Relaxed structures: Sr2NbGaO6

In Sr2NbGaO6, every Ga atom was replaced by In or Au. Each began in the structure of Sr2NbGaO6, and the atoms and the lattice relaxed within its symmetry.

Sr2NbGaO6 (Fm-3m), unstable to distortion according to a learned potential, relaxed in PBE (VASP):
{"group": "Fm-3m", "cell": {"a": 7.973}, "sites": [["Ga", "4a", 0, 0, 0], ["Nb", "4b", 0, 0, 0.5], ["O", "24e", 0, 0, 0.2507], ["Sr", "8c", 0.25, 0.25, 0.25]]}

Sr2NbInO6 (Fm-3m), unstable to distortion according to a learned potential, relaxed in PBE (VASP):
{"group": "Fm-3m", "cell": {"a": 8.25}, "sites": [["In", "4a", 0, 0, 0], ["Nb", "4b", 0, 0, 0.5], ["O", "24e", 0, 0, 0.2597], ["Sr", "8c", 0.25, 0.25, 0.25]]}

Sr2NbAuO6 (Fm-3m), unstable to distortion according to a learned potential, relaxed in PBE (VASP):
{"group": "Fm-3m", "cell": {"a": 8.255}, "sites": [["Au", "4a", 0, 0, 0], ["Nb", "4b", 0, 0, 0.5], ["O", "24e", 0, 0, 0.261], ["Sr", "8c", 0.25, 0.25, 0.25]]}
